Crystal record: Ta3VCrN5 (R3m)

This crystal was modelled from Nb3VCrN5 (R3m; itself made from NbN by substitution) by replacing Nb by Ta.

Method
Structure relaxed by r2SCAN in a DFT program. Relaxed separately: the hybrid HSE06 and PBEsol.

Computing times, on virtual CPUs of a shared AMD EPYC server
Method | k-points | One run
r2SCAN | 11×11×11 | 2.2 min on 2 CPUs
PBEsol | 11×11×11 | 1.8 min on 2 CPUs
r2SCAN (second run) | 11×11×11 | 2.5 min on 1 CPU
HISS | 10×10×10 | 86 s on 16 CPUs
HSE06 | 10×10×10 | 84 s on 16 CPUs
PBEsol+DMFT (w2dynamics) | 12×12×12 | not given
One run is the wall time to compute the 10-atom cell from scratch, at fixed geometry with those k-points, plus any analysis of its bands, orbitals and charges, which differs between methods. DMFT's k-points and times are for primitive cells, which can have fewer atoms, and one run covers its bands and all the iterations of its loop.

A machine-learned potential finds that this structure, once disturbed, distorts and gains at least 45 meV per atom. r2SCAN tends to overstate a metal's moments. HSE06 tends to make a metal's bands too wide and its moments too large, so a GGA is often nearer to measurement. The density of states is a broadened average over interpolated bands, and can be 20% or more from the value at the Fermi level itself. The spins were started parallel, and another order may lie lower.

Structure
The crystal is trigonal (R3m). Its primitive cell in extended XYZ format, in Å:
10
Lattice="3.0979 0 0 -1.549 -2.6829 0 0 1.7886 -12.1762" pbc="T T T"
N 1.549 -0.894 -12.134
N 0 -1.789 -2.477
N 1.549 -0.894 -4.778
N 0 0 -7.298
N 1.549 0.894 -9.746
V 0 0 -11.133
Cr 0 0 -3.602
Ta 1.549 -0.894 -1.168
Ta 1.549 0.894 -6.115
Ta 1.549 -0.894 -8.517

Properties
Formation energy (eV/atom): r2SCAN gives −1.005, HSE06 gives −0.975, PBEsol gives −0.965
Spin moment per atom (μB): r2SCAN gives 0.43, HSE06 gives 0.44, PBEsol gives 0.21
Volume per atom (Å³): r2SCAN gives 10.12, HSE06 gives 10.08, PBEsol gives 9.73
Density of states at E_F (states/eV per atom): r2SCAN gives 0.37, HSE06 gives 0.20, PBEsol gives 0.50

It has no band gap in r2SCAN, and the states at the Fermi level are mainly Ta d and V d. It has none in HISS or HSE06 either. Dynamical mean-field theory (PBEsol+DMFT in w2dynamics; U = 5.7 eV and J = 0.7 eV on Cr d; U = 5.8 eV and J = 0.64 eV on V d; a static U of 6 eV on N p) describes the paramagnet at 600 K. Such results depend on U and J, and some true Mott insulators stay metals. The paramagnet is a bad metal, in which d electrons of Cr scatter too strongly to form quasiparticles, so it has no mass enhancement. It has unscreened d moments of up to 2.5 μB.

Stability
At 0 K, the machine-learned potential PET-OMat-S finds it unstable, with imaginary vibration in a supercell of 40 atoms (down to 154i cm⁻¹).